Relaxed structures: RbRuF6

In RbRuF6, every Ru atom was replaced by Fe or Os. Each began in the structure of RbRuF6, and the atoms and the lattice relaxed within its symmetry.

RbRuF6 (R-3m), spin-polarized, relaxed in vdW-DF2 (SIESTA):
{"group": "R-3m", "cell": {"a": 7.807, "c": 7.665}, "sites": [["F", "18h", 0.1037, 0.5518, 0.3151], ["Rb", "3a", 0, 0, 0], ["Ru", "3b", 0, 0, 0.5]]}

RbFeF6 (R-3m), spin-polarized, relaxed in PBEsol (our DFT code):
{"group": "R-3m", "cell": {"a": 7.627, "c": 7.411}, "sites": [["F", "18h", 0.1078, 0.2156, 0.6382], ["Fe", "3b", 0, 0, 0.5], ["Rb", "3a", 0, 0, 0]]}

RbFeF6 (R-3m), spin-polarized, relaxed in r2SCAN (our DFT code):
{"group": "R-3m", "cell": {"a": 7.55, "c": 7.378}, "sites": [["F", "18h", 0.1087, 0.2174, 0.6385], ["Fe", "3b", 0, 0, 0.5], ["Rb", "3a", 0, 0, 0]]}

RbFeF6 (R-3m), spin-polarized, relaxed in vdW-DF2 (SIESTA):
{"group": "R-3m", "cell": {"a": 7.645, "c": 7.499}, "sites": [["F", "18h", 0.1108, 0.2215, 0.6411], ["Fe", "3b", 0, 0, 0.5], ["Rb", "3a", 0, 0, 0]]}

RbOsF6 (R-3m), spin-polarized, relaxed in PBEsol (our DFT code):
{"group": "R-3m", "cell": {"a": 7.805, "c": 7.695}, "sites": [["F", "18h", 0.1079, 0.554, 0.3121], ["Os", "3b", 0, 0, 0.5], ["Rb", "3a", 0, 0, 0]]}

RbOsF6 (R-3m), spin-polarized, relaxed in r2SCAN (our DFT code):
{"group": "R-3m", "cell": {"a": 7.734, "c": 7.622}, "sites": [["F", "18h", 0.1062, 0.5531, 0.3135], ["Os", "3b", 0, 0, 0.5], ["Rb", "3a", 0, 0, 0]]}

RbOsF6 (R-3m), spin-polarized, relaxed in vdW-DF2 (SIESTA):
{"group": "R-3m", "cell": {"a": 7.834, "c": 7.716}, "sites": [["F", "18h", 0.1032, 0.5516, 0.3159], ["Os", "3b", 0, 0, 0.5], ["Rb", "3a", 0, 0, 0]]}

RbFeF6 (R-3m), held on the lattice of RbRuF6, spin-polarized, relaxed in HSE06 (our DFT code):
{"group": "R-3m", "cell": {"a": 7.85, "c": 7.822}, "sites": [["F", "18h", 0.1041, 0.2083, 0.6301], ["Fe", "3b", 0, 0, 0.5], ["Rb", "3a", 0, 0, 0]]}

RbFeF6 (R-3m), held on the lattice of RbRuF6, spin-polarized, relaxed in PBEsol (our DFT code):
{"group": "R-3m", "cell": {"a": 7.778, "c": 7.628}, "sites": [["F", "18h", 0.1058, 0.2116, 0.6344], ["Fe", "3b", 0, 0, 0.5], ["Rb", "3a", 0, 0, 0]]}

RbFeF6 (R-3m), held on the lattice of RbRuF6, spin-polarized, relaxed in r2SCAN (our DFT code):
{"group": "R-3m", "cell": {"a": 7.711, "c": 7.566}, "sites": [["F", "18h", 0.1066, 0.2131, 0.6352], ["Fe", "3b", 0, 0, 0.5], ["Rb", "3a", 0, 0, 0]]}

RbFeF6 (R-3m), held on the lattice of RbRuF6, spin-polarized, relaxed in vdW-DF2 (SIESTA):
{"group": "R-3m", "cell": {"a": 7.807, "c": 7.665}, "sites": [["F", "18h", 0.1087, 0.2174, 0.6382], ["Fe", "3b", 0, 0, 0.5], ["Rb", "3a", 0, 0, 0]]}
